Relaxed structures: Mo

In pure Mo, one Mo atom in 32 was replaced by Mn or Ni. All runs used one cell of 32 atoms, in which the atoms and the lattice relaxed.

Mn substituting for Mo in Mo (Im-3m), 1 in 32, spin-polarized, relaxed in PBE (VASP):
{"group": "Fm-3m", "cell": {"a": 12.626}, "sites": [["Mn", "4a", 0, 0, 0], ["Mo", "4b", 0, 0, 0.5], ["Mo", "8c", 0.25, 0.25, 0.25], ["Mo", "24d", 0, 0.25, 0.25], ["Mo", "24e", 0, 0, 0.2477], ["Mo", "32f", 0.1249, 0.1249, 0.3751], ["Mo", "32f", 0.1251, 0.1251, 0.1251]]}

Ni substituting for Mo in Mo (Im-3m), 1 in 32, relaxed in PBE (VASP):
{"group": "Fm-3m", "cell": {"a": 12.618}, "sites": [["Mo", "4b", 0, 0, 0.5], ["Mo", "8c", 0.25, 0.25, 0.25], ["Mo", "24d", 0, 0.25, 0.25], ["Mo", "24e", 0, 0, 0.2463], ["Mo", "32f", 0.1248, 0.1248, 0.3752], ["Mo", "32f", 0.1256, 0.1256, 0.1256], ["Ni", "4a", 0, 0, 0]]}
